Relaxed structures: P

A uniaxial stress strained pure P along [1-100]. Positive strain is tensile. The atoms and the rest of the lattice relaxed, so that the only stress is the imposed one.

P (R-3m), -1% uniaxial strain along [1-100], relaxed in r2SCAN+D3(BJ) (VASP):
{"group": "C2/m", "cell": {"a": 5.898, "b": 3.452, "c": 3.595, "beta": 122.85}, "sites": [["P", "4i", 0.2289, 0, 0.6885]]}

P (R-3m), -1% uniaxial strain along [1-100], relaxed in rev-vdW-DF2 (VASP):
{"group": "C2/m", "cell": {"a": 5.965, "b": 3.492, "c": 3.663, "beta": 122.51}, "sites": [["P", "4i", 0.2284, 0, 0.6875]]}

P (R-3m), -0.5% uniaxial strain along [1-100], relaxed in r2SCAN+D3(BJ) (VASP):
{"group": "C2/m", "cell": {"a": 5.928, "b": 3.446, "c": 3.602, "beta": 123.11}, "sites": [["P", "4i", 0.2291, 0, 0.6884]]}

P (R-3m), -0.5% uniaxial strain along [1-100], relaxed in rev-vdW-DF2 (VASP):
{"group": "C2/m", "cell": {"a": 5.995, "b": 3.487, "c": 3.67, "beta": 122.82}, "sites": [["P", "4i", 0.2288, 0, 0.6875]]}

P (R-3m), +0.5% uniaxial strain along [1-100], relaxed in r2SCAN+D3(BJ) (VASP):
{"group": "C2/m", "cell": {"a": 5.987, "b": 3.431, "c": 3.618, "beta": 123.62}, "sites": [["P", "4i", 0.2298, 0, 0.6881]]}

P (R-3m), +0.5% uniaxial strain along [1-100], relaxed in rev-vdW-DF2 (VASP):
{"group": "C2/m", "cell": {"a": 6.056, "b": 3.47, "c": 3.685, "beta": 123.39}, "sites": [["P", "4i", 0.2295, 0, 0.6873]]}

P (R-3m), +1% uniaxial strain along [1-100], relaxed in r2SCAN+D3(BJ) (VASP):
{"group": "C2/m", "cell": {"a": 6.017, "b": 3.425, "c": 3.626, "beta": 123.88}, "sites": [["P", "4i", 0.2304, 0, 0.688]]}

P (R-3m), +1% uniaxial strain along [1-100], relaxed in rev-vdW-DF2 (VASP):
{"group": "C2/m", "cell": {"a": 6.086, "b": 3.462, "c": 3.694, "beta": 123.67}, "sites": [["P", "4i", 0.2302, 0, 0.6873]]}

P (R-3m), +1% uniaxial strain along [1-100], other dimensions held, relaxed in r2SCAN+D3(BJ) (VASP):
{"group": "C2/m", "cell": {"a": 6.017, "b": 3.44, "c": 3.621, "beta": 123.64}, "sites": [["P", "4i", 0.2296, 0, 0.6873]]}

P (R-3m), +1% uniaxial strain along [1-100], other dimensions held, relaxed in rev-vdW-DF2 (VASP):
{"group": "C2/m", "cell": {"a": 6.086, "b": 3.479, "c": 3.687, "beta": 123.38}, "sites": [["P", "4i", 0.2293, 0, 0.6866]]}
